Mn2Co3Pt3 (Pmm2)

This crystal was modelled from Mn2Co3Ni3 (Pmm2; itself made from MnCo3 by substitution) by replacing Ni by Pt.

Method
Structure relaxed by PBEsol in the program VASP. Relaxed separately: the machine-learned potential PET-OMat-S and r2SCAN (VASP).

Computing times, on virtual CPUs of a shared server
Method | k-points | One run
PBEsol (VASP) | 10×7×7 | 1.7 min on 16 CPUs
r2SCAN (VASP) | 10×7×7 | 4.4 min on 16 CPUs
PET-OMat-S | n/a | under 1 s on 1 CPU
One run is the wall time to compute the 8-atom cell from scratch, at fixed geometry with those k-points, plus any analysis of its bands, orbitals and charges, which differs between methods.

The density of states is a broadened average over interpolated bands, and can be 20% or more from the value at the Fermi level itself. The formation energy's elemental references include antiferromagnetic fcc Mn. The spins were started parallel, and another order may lie lower.

Structure
data_Mn2Co3Pt3
_symmetry_space_group_name_H-M 'Pmm2'
_symmetry_Int_Tables_number 25
_cell_length_a 3.626
_cell_length_b 5.277
_cell_length_c 5.277
_cell_angle_alpha 90
_cell_angle_beta 90
_cell_angle_gamma 90
loop_
_atom_site_label
_atom_site_fract_x
_atom_site_fract_y
_atom_site_fract_z
Mn1 0 0 0.9824
Mn2 0 0.5 0.5081
Co1 0 0 0.5199
Co2 0.5 0.2386 0.7466
Pt1 0.5 0.2457 0.2592
Pt2 0 0.5 0.9778

Properties
Property | PBEsol | PET-OMat-S | r2SCAN
Formation energy (eV/atom) | −0.089 | −0.139 | n/a
Spin moment per atom (μB) | 1.32 | n/a | 1.78
Volume per atom (Å³) | 12.62 | 13.11 | n/a
Bulk modulus (GPa) | n/a | 88 | n/a
Density of states at E_F (states/eV per atom) | 1.47 | n/a | 0.54

It has no band gap in PBEsol, and the states at the Fermi level are mainly Co d, Mn d and Pt d.

Stability
At 0 K, PET-OMat-S finds no imaginary vibration in a supercell of 64 atoms.